Relaxed structures: LiPtF6

Biaxial strain was applied to LiPtF6 in the (0001) plane. Positive strain is tensile. The atoms and the rest of the lattice relaxed, so that the only stress is the imposed one.

LiPtF6 (R-3), relaxed in PBEsol (VASP) (doubtful):
{"group": "R-3", "cell": {"a": 5.012, "c": 13.498}, "sites": [["F", "18f", 0.0116, 0.3693, 0.7481], ["Li", "3b", 0, 0, 0.5], ["Pt", "3a", 0, 0, 0]]}

LiPtF6 (R-3), relaxed in rSCAN (VASP):
{"group": "R-3", "cell": {"a": 4.897, "c": 13.432}, "sites": [["F", "18f", 0.0083, 0.357, 0.7486], ["Li", "3b", 0, 0, 0.5], ["Pt", "3a", 0, 0, 0]]}

LiPtF6 (R-3), -0.75% biaxial strain in the (0001) plane, relaxed in PBEsol (VASP):
{"group": "R-3", "cell": {"a": 4.974, "c": 13.559}, "sites": [["F", "18f", 0.0111, 0.3657, 0.748], ["Li", "3b", 0, 0, 0.5], ["Pt", "3a", 0, 0, 0]]}

LiPtF6 (R-3), -0.75% biaxial strain in the (0001) plane, relaxed in rSCAN (VASP):
{"group": "R-3", "cell": {"a": 4.861, "c": 13.5}, "sites": [["F", "18f", 0.0079, 0.6538, 0.7485], ["Li", "3b", 0, 0, 0.5], ["Pt", "3a", 0, 0, 0]]}

LiPtF6 (R-3), -0.75% biaxial strain in the (0001) plane, relaxed in PBE (SIESTA):
{"group": "R-3", "cell": {"a": 5.043, "c": 13.825}, "sites": [["F", "18f", 0.0147, 0.6502, 0.7473], ["Li", "3b", 0, 0, 0.5], ["Pt", "3a", 0, 0, 0]]}

LiPtF6 (R-3), +0.75% biaxial strain in the (0001) plane, relaxed in PBEsol (VASP):
{"group": "R-3", "cell": {"a": 5.05, "c": 13.44}, "sites": [["F", "18f", 0.0121, 0.6392, 0.7483], ["Li", "3b", 0, 0, 0.5], ["Pt", "3a", 0, 0, 0]]}

LiPtF6 (R-3), +0.75% biaxial strain in the (0001) plane, relaxed in rSCAN (VASP):
{"group": "R-3", "cell": {"a": 4.935, "c": 13.364}, "sites": [["F", "18f", 0.009, 0.3604, 0.7488], ["Li", "3b", 0, 0, 0.5], ["Pt", "3a", 0, 0, 0]]}

LiPtF6 (R-3), +0.75% biaxial strain in the (0001) plane, relaxed in PBE (SIESTA):
{"group": "R-3", "cell": {"a": 5.119, "c": 13.705}, "sites": [["F", "18f", 0.0158, 0.3712, 0.7475], ["Li", "3b", 0, 0, 0.5], ["Pt", "3a", 0, 0, 0]]}

LiPtF6 (R-3), +1.5% biaxial strain in the (0001) plane, relaxed in PBEsol (VASP) (doubtful):
{"group": "R-3", "cell": {"a": 5.087, "c": 13.384}, "sites": [["F", "18f", 0.0126, 0.3767, 0.7484], ["Li", "3b", 0, 0, 0.5], ["Pt", "3a", 0, 0, 0]]}

LiPtF6 (R-3), +1.5% biaxial strain in the (0001) plane, relaxed in rSCAN (VASP):
{"group": "R-3", "cell": {"a": 4.972, "c": 13.304}, "sites": [["F", "18f", 0.0097, 0.3635, 0.7489], ["Li", "3b", 0, 0, 0.5], ["Pt", "3a", 0, 0, 0]]}

LiPtF6 (R-3), +1.5% biaxial strain in the (0001) plane, relaxed in PBE (SIESTA):
{"group": "R-3", "cell": {"a": 5.157, "c": 13.628}, "sites": [["F", "18f", 0.0168, 0.374, 0.7477], ["Li", "3b", 0, 0, 0.5], ["Pt", "3a", 0, 0, 0]]}

LiPtF6 (R-3), +1.5% biaxial strain in the (0001) plane, other dimensions held, relaxed in PBEsol (VASP):
{"group": "R-3", "cell": {"a": 5.087, "c": 13.496}, "sites": [["F", "18f", 0.0124, 0.378, 0.748], ["Li", "3b", 0, 0, 0.5], ["Pt", "3a", 0, 0, 0]]}

LiPtF6 (R-3), +1.5% biaxial strain in the (0001) plane, other dimensions held, relaxed in rSCAN (VASP):
{"group": "R-3", "cell": {"a": 4.972, "c": 13.432}, "sites": [["F", "18f", 0.0096, 0.3649, 0.7484], ["Li", "3b", 0, 0, 0.5], ["Pt", "3a", 0, 0, 0]]}

LiPtF6 (R-3), +1.5% biaxial strain in the (0001) plane, other dimensions held, relaxed in PBE (SIESTA):
{"group": "R-3", "cell": {"a": 5.157, "c": 13.767}, "sites": [["F", "18f", 0.0169, 0.3754, 0.7473], ["Li", "3b", 0, 0, 0.5], ["Pt", "3a", 0, 0, 0]]}
